Relaxed structures: Pb2FeNbO6

A uniaxial stress strained Pb2FeNbO6 along [001]. Positive strain is tensile. Indices refer to the conventional cell of the ordered crystal (P4/mmm). The atoms and the rest of the lattice relaxed, so that the only stress is the imposed one.

Pb2FeNbO6 (P4/mmm), -2% uniaxial strain along [001], spin-polarized, not the ground state, relaxed in PBE (VASP):
{"group": "P4/mmm", "cell": {"a": 4.007, "c": 8.039}, "sites": [["Fe", "1b", 0, 0, 0.5], ["Nb", "1a", 0, 0, 0], ["O", "2e", 0, 0.5, 0.5], ["O", "2f", 0, 0.5, 0], ["O", "2g", 0, 0, 0.2455], ["Pb", "2h", 0.5, 0.5, 0.2809]]}

Pb2FeNbO6 (P4/mmm), -1% uniaxial strain along [001], spin-polarized, not the ground state, relaxed in PBE (VASP):
{"group": "P4/mmm", "cell": {"a": 3.997, "c": 8.121}, "sites": [["Fe", "1b", 0, 0, 0.5], ["Nb", "1a", 0, 0, 0], ["O", "2e", 0, 0.5, 0.5], ["O", "2f", 0, 0.5, 0], ["O", "2g", 0, 0, 0.2441], ["Pb", "2h", 0.5, 0.5, 0.2811]]}

Pb2FeNbO6 (P4/mmm), +1% uniaxial strain along [001], spin-polarized, not the ground state, relaxed in PBE (VASP):
{"group": "P4/mmm", "cell": {"a": 3.978, "c": 8.285}, "sites": [["Fe", "1b", 0, 0, 0.5], ["Nb", "1a", 0, 0, 0], ["O", "2e", 0, 0.5, 0.5], ["O", "2f", 0, 0.5, 0], ["O", "2g", 0, 0, 0.2415], ["Pb", "2h", 0.5, 0.5, 0.2815]]}

Pb2FeNbO6 (P4/mmm), +2% uniaxial strain along [001], spin-polarized, not the ground state, relaxed in PBE (VASP):
{"group": "P4/mmm", "cell": {"a": 3.969, "c": 8.367}, "sites": [["Fe", "1b", 0, 0, 0.5], ["Nb", "1a", 0, 0, 0], ["O", "2e", 0, 0.5, 0.5], ["O", "2f", 0, 0.5, 0], ["O", "2g", 0, 0, 0.2402], ["Pb", "2h", 0.5, 0.5, 0.2816]]}

Pb2FeNbO6 (P4/mmm), +2% uniaxial strain along [001], other dimensions held, spin-polarized, not the ground state, relaxed in PBE (VASP):
{"group": "P4/mmm", "cell": {"a": 3.988, "c": 8.367}, "sites": [["Fe", "1b", 0, 0, 0.5], ["Nb", "1a", 0, 0, 0], ["O", "2e", 0, 0.5, 0.5], ["O", "2f", 0, 0.5, 0], ["O", "2g", 0, 0, 0.2401], ["Pb", "2h", 0.5, 0.5, 0.2817]]}
